Relaxed structures: PdIn

One point defect at a time was put into strained PdIn: Pd vacancy; In vacancy. The perfect cell has 32 atoms. Its lattice was held, and the atoms relaxed.

PdIn (P4/mmm), under +1% of biaxial strain in the (001) plane, relaxed in PBE (GPAW):
{"group": "P4/mmm", "cell": {"a": 3.339, "c": 3.245}, "sites": [["In", "1a", 0, 0, 0], ["Pd", "1d", 0.5, 0.5, 0.5]]}

A neutral Pd vacancy in PdIn (P4/mmm), under +1% of biaxial strain in the (001) plane, 32-atom cell, relaxed in PBE (GPAW):
{"group": "I4/mmm", "cell": {"a": 9.443, "c": 12.98}, "sites": [["In", "16n", 0, 0.245, 0.3767], ["In", "16n", 0, 0.2517, 0.1251], ["Pd", "2a", 0, 0, 0], ["Pd", "4c", 0, 0.5, 0], ["Pd", "4d", 0, 0.5, 0.25], ["Pd", "4e", 0, 0, 0.2466], ["Pd", "8f", 0.25, 0.25, 0.25], ["Pd", "8h", 0.2486, 0.2486, 0.5]]}

A neutral In vacancy in PdIn (P4/mmm), under +1% of biaxial strain in the (001) plane, 32-atom cell, relaxed in PBE (GPAW):
{"group": "I4/mmm", "cell": {"a": 9.443, "c": 12.98}, "sites": [["In", "2b", 0, 0, 0.5], ["In", "4c", 0, 0.5, 0], ["In", "4d", 0, 0.5, 0.25], ["In", "4e", 0, 0, 0.2372], ["In", "8f", 0.25, 0.25, 0.25], ["In", "8h", 0.2406, 0.2406, 0], ["Pd", "16n", 0, 0.2462, 0.3759], ["Pd", "16n", 0, 0.2581, 0.1284]]}
